Relaxed structures: Ca2N

In Ca2N, every Ca atom was replaced by Zn or Sr. Each began in the structure of Ca2N, and the atoms and the lattice relaxed within its symmetry.

Ca2N (R-3m), relaxed in PBE+D3(BJ) (GPAW):
{"group": "R-3m", "cell": {"a": 3.571, "c": 18.76}, "sites": [["Ca", "6c", 0, 0, 0.2665], ["N", "3a", 0, 0, 0]]}

Ca2N (R-3m), relaxed in optB88-vdW (VASP):
{"group": "R-3m", "cell": {"a": 3.582, "c": 18.967}, "sites": [["Ca", "6c", 0, 0, 0.2673], ["N", "3a", 0, 0, 0]]}

Zn2N (R-3m), unstable to distortion according to a learned potential, relaxed in optB88-vdW (VASP):
{"group": "R-3m", "cell": {"a": 3.199, "c": 12.78}, "sites": [["N", "3a", 0, 0, 0], ["Zn", "6c", 0, 0, 0.249]]}

Zn2N (R-3m), unstable to distortion according to a learned potential, relaxed in LDA (SIESTA):
{"group": "R-3m", "cell": {"a": 3.092, "c": 12.16}, "sites": [["N", "3a", 0, 0, 0], ["Zn", "6c", 0, 0, 0.2465]]}

Sr2N (R-3m), relaxed in PBE+D3(BJ) (GPAW):
{"group": "R-3m", "cell": {"a": 3.814, "c": 20.467}, "sites": [["N", "3a", 0, 0, 0], ["Sr", "6c", 0, 0, 0.2662]]}

Sr2N (R-3m), relaxed in optB88-vdW (VASP):
{"group": "R-3m", "cell": {"a": 3.824, "c": 20.607}, "sites": [["N", "3a", 0, 0, 0], ["Sr", "6c", 0, 0, 0.2666]]}

Sr2N (R-3m), held on the lattice of Ca2N, relaxed in PBE+D3(BJ) (GPAW):
{"group": "R-3m", "cell": {"a": 3.571, "c": 18.76}, "sites": [["N", "3a", 0, 0, 0], ["Sr", "6c", 0, 0, 0.2595]]}

Sr2N (R-3m), held on the lattice of Ca2N, relaxed in optB88-vdW (VASP):
{"group": "R-3m", "cell": {"a": 3.583, "c": 18.965}, "sites": [["N", "3a", 0, 0, 0], ["Sr", "6c", 0, 0, 0.26]]}

Sr2N (R-3m), held on the lattice of Ca2N, relaxed in LDA (SIESTA):
{"group": "R-3m", "cell": {"a": 3.503, "c": 18.569}, "sites": [["N", "3a", 0, 0, 0], ["Sr", "6c", 0, 0, 0.2594]]}
